Relaxed structures: SiO2

Films of SiO2 with (001) faces were cut to different thicknesses. Each has the bulk's composition, and bare surfaces. The in-plane lattice was held at the bulk's, and all atoms relaxed.

The (001) surface of SiO2 (P42/mnm), 4.0 Å film, relaxed in LDA:
9
Lattice="4.1548 0 0 0 4.1548 0 0 0 15.6614" pbc="T T F"
O 1.133 1.133 6.384
O 3.022 3.022 6.384
Si 0 0 6.631
O 3.278 0.877 7.831
Si 2.077 2.077 7.831
O 0.877 3.278 7.831
Si 0 0 9.031
O 1.133 1.133 9.278
O 3.022 3.022 9.278

The (001) surface of SiO2 (P42/mnm), 4.0 Å film, relaxed in r2SCAN+D3(BJ):
9
Lattice="4.1725 0 0 0 4.1725 0 0 0 15.6614" pbc="T T F"
O 1.131 1.131 6.367
O 3.041 3.041 6.367
Si 0 0 6.628
O 3.291 0.881 7.831
Si 2.086 2.086 7.831
O 0.881 3.291 7.831
Si 0 0 9.034
O 1.131 1.131 9.295
O 3.041 3.041 9.295

The (001) surface of SiO2 (P42/mnm), 5.3 Å film, relaxed in r2SCAN:
12
Lattice="4.1852 0 0 0 4.1852 0 0 0 16.9921" pbc="T T F"
O 1.046 1.046 5.725
O 3.139 3.139 5.725
Si 0 0 6.492
Si 2.093 2.093 6.492
O 3.139 1.046 7.258
O 1.046 3.139 7.258
O 1.046 1.046 9.734
O 3.139 3.139 9.734
Si 0 0 10.501
Si 2.093 2.093 10.501
O 3.139 1.046 11.267
O 1.046 3.139 11.267

The (001) surface of SiO2 (P42/mnm), 5.3 Å film, relaxed in LDA:
12
Lattice="4.1548 0 0 0 4.1548 0 0 0 16.9921" pbc="T T F"
O 1.039 1.039 5.838
O 3.116 3.116 5.838
Si 0 0 6.607
Si 2.077 2.077 6.607
O 3.116 1.039 7.375
O 1.039 3.116 7.375
O 1.039 1.039 9.617
O 3.116 3.116 9.617
Si 0 0 10.385
Si 2.077 2.077 10.385
O 3.116 1.039 11.154
O 1.039 3.116 11.154

The (001) surface of SiO2 (P42/mnm), 5.3 Å film, relaxed in r2SCAN+D3(BJ):
12
Lattice="4.1725 0 0 0 4.1725 0 0 0 16.9921" pbc="T T F"
O 1.043 1.043 5.776
O 3.129 3.129 5.776
Si 0 0 6.547
Si 2.086 2.086 6.547
O 3.129 1.043 7.316
O 1.043 3.129 7.316
O 1.043 1.043 9.676
O 3.129 3.129 9.676
Si 0 0 10.445
Si 2.086 2.086 10.445
O 3.129 1.043 11.216
O 1.043 3.129 11.216

The (001) surface of SiO2 (P42/mnm), 6.7 Å film, relaxed in LDA:
15
Lattice="4.1548 0 0 0 4.1548 0 0 0 18.3229" pbc="T T F"
O 1.143 1.143 6.39
O 3.011 3.011 6.39
Si 0 0 6.695
Si 2.077 2.077 7.703
O 3.309 0.845 7.856
O 0.845 3.309 7.856
Si 0 0 9.161
O 1.258 1.258 9.161
O 2.897 2.897 9.161
O 3.309 0.845 10.467
O 0.845 3.309 10.467
Si 2.077 2.077 10.619
Si 0 0 11.628
O 1.143 1.143 11.933
O 3.011 3.011 11.933

The (001) surface of SiO2 (P42/mnm), 6.7 Å film, relaxed in r2SCAN+D3(BJ):
15
Lattice="4.1725 0 0 0 4.1725 0 0 0 18.3229" pbc="T T F"
O 1.144 1.144 6.374
O 3.029 3.029 6.374
Si 0 0 6.69
Si 2.086 2.086 7.697
O 3.324 0.849 7.85
O 0.849 3.324 7.85
Si 0 0 9.161
O 1.263 1.263 9.161
O 2.91 2.91 9.161
O 3.324 0.849 10.473
O 0.849 3.324 10.473
Si 2.086 2.086 10.625
Si 0 0 11.633
O 1.144 1.144 11.949
O 3.029 3.029 11.949

The (001) surface of SiO2 (P42/mnm), 8.0 Å film, relaxed in r2SCAN:
18
Lattice="4.1852 0 0 0 4.1852 0 0 0 19.6536" pbc="T T F"
O 1.143 1.143 6.363
O 3.043 3.043 6.363
Si 0 0 6.74
Si 2.093 2.093 7.589
O 3.327 0.858 7.861
O 0.858 3.327 7.861
O 1.263 1.263 9.114
O 2.922 2.922 9.114
Si 0 0 9.29
Si 2.093 2.093 10.364
O 3.356 0.829 10.54
O 0.829 3.356 10.54
O 1.235 1.235 11.793
O 2.951 2.951 11.793
Si 0 0 12.064
Si 2.093 2.093 12.913
O 3.235 0.95 13.29
O 0.95 3.235 13.29

The (001) surface of SiO2 (P42/mnm), 8.0 Å film, relaxed in LDA:
18
Lattice="4.1548 0 0 0 4.1548 0 0 0 19.6536" pbc="T T F"
O 1.139 1.139 6.38
O 3.015 3.015 6.38
Si 0 0 6.746
Si 2.077 2.077 7.607
O 3.304 0.851 7.874
O 0.851 3.304 7.874
O 1.254 1.254 9.114
O 2.9 2.9 9.114
Si 0 0 9.286
Si 2.077 2.077 10.367
O 3.332 0.823 10.54
O 0.823 3.332 10.54
O 1.226 1.226 11.779
O 2.929 2.929 11.779
Si 0 0 12.046
Si 2.077 2.077 12.907
O 3.217 0.938 13.273
O 0.938 3.217 13.273

The (001) surface of SiO2 (P42/mnm), 8.0 Å film, relaxed in r2SCAN+D3(BJ):
18
Lattice="4.1725 0 0 0 4.1725 0 0 0 19.6536" pbc="T T F"
O 1.14 1.14 6.363
O 3.032 3.032 6.363
Si 0 0 6.74
Si 2.086 2.086 7.592
O 3.317 0.856 7.863
O 0.856 3.317 7.863
O 1.259 1.259 9.114
O 2.914 2.914 9.114
Si 0 0 9.289
Si 2.086 2.086 10.364
O 3.345 0.828 10.54
O 0.828 3.345 10.54
O 1.23 1.23 11.791
O 2.942 2.942 11.791
Si 0 0 12.061
Si 2.086 2.086 12.913
O 3.227 0.946 13.291
O 0.946 3.227 13.291
